Cs2MnVF8 (P2/c)

The starting structure is that of CsVF4 (P2/c), with the V on one of its sites replaced by Mn.

Method
VASP relaxed the atoms and the lattice in PBE+U, with PBE PAW potentials (F, V_pv, Mn_pv, Cs_sv), a 520 eV cutoff, Gaussian smearing of 0.05 eV, U = 3.25 eV on V d, U = 3.9 eV on Mn d and 4×4×3 k-points along the computed cell's own vectors. r2SCAN was run once at that geometry, with no U, from the same starting spins. The spins are collinear and spin–orbit coupling is left out, so no moment has an orbital part. An atom's moment is the part within a sphere round it, so the atoms' moments needn't add up to the cell's. In a test, such moments on V to Ni lay typically 0.2 to 0.4 μB from measured ordered moments. In a test, a search of spin orders like the one below ended with antiparallel spins for three in four known antiferromagnets, and with parallel ones for seven in eight ferromagnets.

Computing times, on virtual CPUs of a shared server
Method | k-points | Work | Runs | Total CPU time
PBE+U (VASP) | 4×4×3 | 1 cell of 24 atoms, relaxed | 5 | 34 h
r2SCAN (VASP) | 4×4×3 | 1 cell of 24 atoms, fixed geometry | 1 | 8.1 h
A total includes any relaxation, mostly from another method's geometry, and further runs for band edges, spin states, other properties or references, whose cells and meshes can differ.

The PBE+U formation energy is against the pure elements, each relaxed by the same method but with no U on V or Mn. It includes the fitted corrections of Wang et al. (2021) that the Materials Project uses: −0.462 eV for each F, −1.700 eV for each V and −1.668 eV for each Mn. In a test on known compounds, such values lay typically 0.05 eV per atom from measured enthalpies, and over 0.18 in one case of ten. It doesn't show whether the crystal is stable against other compounds.

Structure
The crystal is monoclinic (P2/c). Its 24-atom cell in JSON:
{"lattice_angstrom": [[8.0969, 0.0, -0.004], [0.0, 6.5751, 0.0], [-8.052, 0.0, 7.9476]], "species": ["F", "F", "F", "F", "F", "F", "F", "F", "F", "F", "F", "F", "F", "F", "F", "F", "V", "V", "Mn", "Mn", "Cs", "Cs", "Cs", "Cs"], "fractional": [[0.7672, 0.9462, 0.257], [0.2328, 0.9462, 0.243], [0.2328, 0.0538, 0.743], [0.7672, 0.0538, 0.757], [0.723, 0.9451, 0.9834], [0.277, 0.9451, 0.5166], [0.277, 0.0549, 0.0166], [0.723, 0.0549, 0.4834], [0.4331, 0.7139, 0.9716], [0.0023, 0.723, 0.5318], [0.9977, 0.723, 0.9682], [0.5669, 0.7139, 0.5284], [0.5669, 0.2861, 0.0284], [0.9977, 0.277, 0.4682], [0.0023, 0.277, 0.0318], [0.4331, 0.2861, 0.4716], [0.5, 0.0, 0.0], [0.5, 0.0, 0.5], [0.0, 0.0, 0.5], [0.0, 0.0, 0.0], [0.0, 0.5539, 0.25], [0.0, 0.4461, 0.75], [0.5, 0.4931, 0.25], [0.5, 0.5069, 0.75]]}

Spin moments in μB, in the same order of atoms:
PBE+U: 0.01 0.01 0.01 0.01 0.03 0.03 0.03 0.03 0.00 −0.01 −0.01 0.00 0.00 −0.01 −0.01 0.00 1.90 1.90 3.86 3.86 0.00 0.00 0.00 0.00
r2SCAN: 0.02 0.02 0.02 0.02 0.03 0.03 0.03 0.03 0.00 0.01 0.01 0.00 0.00 0.01 0.01 0.00 1.81 1.81 3.85 3.85 0.00 0.00 0.00 0.00

Results
Property | Method and value
Net spin moment of the 24-atom cell | PBE+U gives 12.00 μB, r2SCAN gives 12.00 μB
Formation energy | PBE+U gives −3.093 eV/atom
Volume | PBE+U gives 17.62 Å³ per atom

In PBE+U the state given has parallel spins, and a gap at the computed k-points. Its spins started with sizes of 3 μB on V and 5 μB on Mn. The crystal was first relaxed from a start with parallel spins, and two other patterns of signs were then tried at that geometry. The first state is the one given. The nearest other had antiparallel spins that don't cancel, with a net moment of 4.00 μB for this cell, and lay 3 meV per atom of Mn or V above it. So small a difference leaves the true order open. The relaxation kept the symmetry of the atoms and their starting spins. Any distortions of under 0.02 Å were then averaged out.